Relaxed structures: Co3TeO6

In Co3TeO6, every Co atom was replaced by Sr, Pd or Pt. Each began in the structure of Co3TeO6, and the atoms and the lattice relaxed within its symmetry.

Pd3TeO6 (R3), held on the lattice of Co3TeO6, relaxed in PBEsol:
{"group": "R3", "cell": {"a": 5.12, "c": 13.827}, "sites": [["O", "9b", 0.0181, 0.3453, 0.0574], ["O", "9b", 0.0222, 0.6706, 0.5532], ["Pd", "3a", 0, 0, 0.4811], ["Pd", "3a", 0, 0, 0.7876], ["Pd", "3a", 0, 0, 0.9845], ["Te", "3a", 0, 0, 0.2834]]}
